La2ScGe2 (Immm)

The starting structure is a calculated one from the Alexandria database (agm005932196).

The geometry is from r2SCAN (our DFT code, 500 eV cutoff) under symmetry constraints. Values from the hybrid HSE06 (our DFT code) follow a separate relaxation.

Computing times, on virtual CPUs of a shared AMD EPYC server
Method | k-points | One run
r2SCAN (our DFT code) | 11×11×11 | 83 s on 1 CPU
mBEEF (VASP) | 11×11×11 | not given
r2SCAN+SOC (our DFT code) | 11×11×11 | 91 s on 4 CPUs
HSE06 (our DFT code) | 9×9×9 | 46 s on 8 CPUs
One run is the wall time to compute the 5-atom cell from scratch, at fixed geometry with those k-points, plus any analysis of its bands, orbitals and charges, which differs between methods.

The plasma energy is the unscreened one, from the bands' slopes on the Fermi surface, which was sampled on a fine grid of its own, and not on the k-mesh. It is not the plasmon's energy, which is shifted by transitions between bands. Among metals that have been measured, Drude fits to optical data mostly come within 10% of such values for simple and noble metals. They are up to about 40% lower for transition metals and their compounds, and lower still for strongly correlated ones. The mean over directions is a root mean square. The resistivity is only the part that phonons cause in a perfect, ordered crystal, by the Boltzmann equation with harmonic phonons and no thermal expansion. In tests, half of 74 compounds measured 1.1 to 2 times r2SCAN's value, or 1.2 to 2.1 times PBEsol's, in part from their defects. A quarter measured more, carbides often several times as much, and a few about a third less than was computed. The mean over directions is the inverse of the mean conductivity, and is near a polycrystal's value. HSE06 tends to make a metal's bands too wide and its moments too large, so a GGA is often nearer to measurement.

The crystal is orthorhombic (Immm). Its primitive cell in POSCAR format:
La2ScGe2
1.0
-2.1821 3.09 4.9071
2.1821 -3.09 4.9071
2.1821 3.09 -4.9071
Sc Ge La
1 2 2
Direct
0 0.5 0.5
0.2826 0 0.2826
0.7174 0 0.7174
0.2978 0.2978 0
0.7022 0.7022 0

Property | Method and value
Formation energy (eV/atom) | r2SCAN gives −0.850, HSE06 gives −0.870
Volume per atom (Å³) | r2SCAN gives 26.47, HSE06 gives 26.41
Resistivity from phonons at 300 K (mean over directions), in μΩ cm | r2SCAN gives 53.5
Drude plasma energy (mean over directions), in eV | r2SCAN gives 2.72

It has no band gap in r2SCAN, and the states at the Fermi level are mainly La d and Sc d. It has none in HSE06 either.

At 0 K, r2SCAN finds no imaginary vibration in a supercell of 320 atoms.